Relaxed structures: GaAl4P5

One point defect at a time was put into GaAl4P5: P-on-Al antisite (site 2 of 2); P vacancy (next to 3 Al and 1 Ga). The perfect cell has 30 atoms. Its lattice was held, and the atoms relaxed.

A neutral P-on-Al antisite (site 2 of 2) in GaAl4P5 (Imm2), 30-atom cell, relaxed in r2SCAN:
30
Lattice="-3.8716 0 -5.4724 -7.7431 0 5.4724 1.9358 9.677 2.7362" pbc="T T T"
Al -5.808 1.926 -2.736
Al -1.946 1.929 -2.741
Al -1.943 5.809 -2.734
Ga -1.934 9.675 -2.724
P -7.74 1.929 -1.369
P -3.873 1.932 -1.374
P -3.874 5.81 -1.369
Ga -3.874 0 -0.002
Al -7.735 3.869 -0.011
Al -3.877 3.869 -0.012
P -0.004 3.861 -0.001
Al -3.874 7.747 0
Al 0.002 7.743 0.015
P -5.806 0.002 1.369
P -1.938 0.001 1.364
P -9.635 3.873 1.39
P -5.805 3.872 1.36
P -1.982 3.875 1.394
P -5.807 7.743 1.372
P -1.938 7.746 1.365
Al -5.795 1.939 2.728
Al -5.797 5.801 2.734
Al -1.938 5.821 2.739
Ga -5.808 9.676 2.742
P -7.743 1.902 4.07
P -7.741 5.824 4.091
P -3.87 5.813 4.109
P -7.743 9.67 4.109
Al -3.872 7.749 5.48
P -5.807 7.747 6.847

A neutral P-on-Al antisite (site 2 of 2) in GaAl4P5 (Imm2), 30-atom cell, relaxed in PBE:
30
Lattice="-3.8959 0 -5.506 -7.7918 0 5.506 1.948 9.7368 2.753" pbc="T T T"
P -5.847 0.001 -4.125
Al -5.846 1.941 -2.752
Al -1.956 1.945 -2.756
Al -1.955 5.843 -2.753
Ga -1.945 9.735 -2.739
P -7.789 1.947 -1.379
P -3.897 1.95 -1.385
P -3.898 5.844 -1.381
Ga -3.899 -0.001 -0.001
Al -7.783 3.896 -0.012
Al -3.902 3.895 -0.013
P -0.004 3.89 -0.001
Al -3.899 7.79 -0.001
Al 0.002 7.787 0.014
P -5.843 0.002 1.387
P -9.695 3.896 1.395
P -5.842 3.896 1.366
P -1.993 3.897 1.398
P -5.843 7.785 1.378
P -1.951 7.787 1.37
Al -5.832 1.956 2.745
Al -5.834 5.836 2.749
Al -1.951 5.852 2.755
Ga -5.845 9.735 2.761
P -7.791 1.926 4.098
P -3.895 5.849 4.132
P -7.79 5.86 4.112
P -7.791 9.73 4.143
Al -3.897 7.793 5.514
P -5.844 7.79 6.886

A neutral P vacancy (next to 3 Al and 1 Ga) in GaAl4P5 (Imm2), 30-atom cell, spin-polarized, relaxed in r2SCAN:
29
Lattice="-3.8716 0 -5.4724 -7.7431 0 5.4724 1.9358 9.677 2.7362" pbc="T T T"
Al -5.809 1.915 -2.765
Al -1.991 5.799 -2.786
Al -1.87 2.1 -2.633
P -3.882 1.946 -1.354
P -7.744 1.901 -1.344
P -3.897 5.782 -1.346
Ga -3.825 0.02 0.022
Al -7.78 3.841 0.023
Al -3.833 7.778 -0.045
Al -3.957 3.839 0.061
P -1.814 0.04 1.274
P -1.961 3.845 1.333
P -9.807 3.856 1.254
P -5.77 7.744 1.364
P -1.93 7.758 1.375
P -9.585 0.097 1.474
P -5.901 3.782 1.483
Al -5.817 5.798 2.742
Al -1.93 5.796 2.715
Ga -5.765 9.66 2.784
Al -5.909 1.824 2.916
P -7.786 5.819 4.065
P -3.863 5.766 4.1
P -3.841 9.661 4.154
Ga -7.532 0.185 5.331
Al -7.889 3.753 5.254
Al -3.851 7.699 5.481
Al -7.732 7.766 5.48
P -5.784 7.77 6.843

A neutral P vacancy (next to 3 Al and 1 Ga) in GaAl4P5 (Imm2), 30-atom cell, spin-polarized, relaxed in PBE:
29
Lattice="-3.8959 0 -5.506 -7.7918 0 5.506 1.948 9.7368 2.753" pbc="T T T"
Al -5.845 1.93 -2.781
Al -2.003 5.83 -2.804
P -7.793 1.923 -1.353
P -3.902 1.962 -1.366
P -3.92 5.817 -1.356
Ga -3.851 0.021 0.025
Al -7.831 3.871 0.023
Al -3.861 7.821 -0.042
Al -3.975 3.864 0.058
P -1.83 0.038 1.295
P -9.868 3.876 1.264
P -1.967 3.867 1.337
P -5.811 7.788 1.371
P -1.944 7.798 1.381
P -9.65 0.102 1.496
P -5.935 3.813 1.484
Al -1.94 5.828 2.731
Al -5.854 5.833 2.759
Ga -5.81 9.722 2.803
Al -5.938 1.851 2.923
Al -9.657 2.115 2.868
P -7.834 5.844 4.089
P -3.887 5.804 4.122
P -3.871 9.723 4.187
Al -7.933 3.755 5.277
Ga -7.589 0.201 5.364
Al -3.879 7.746 5.516
Al -7.783 7.806 5.512
P -5.825 7.815 6.882
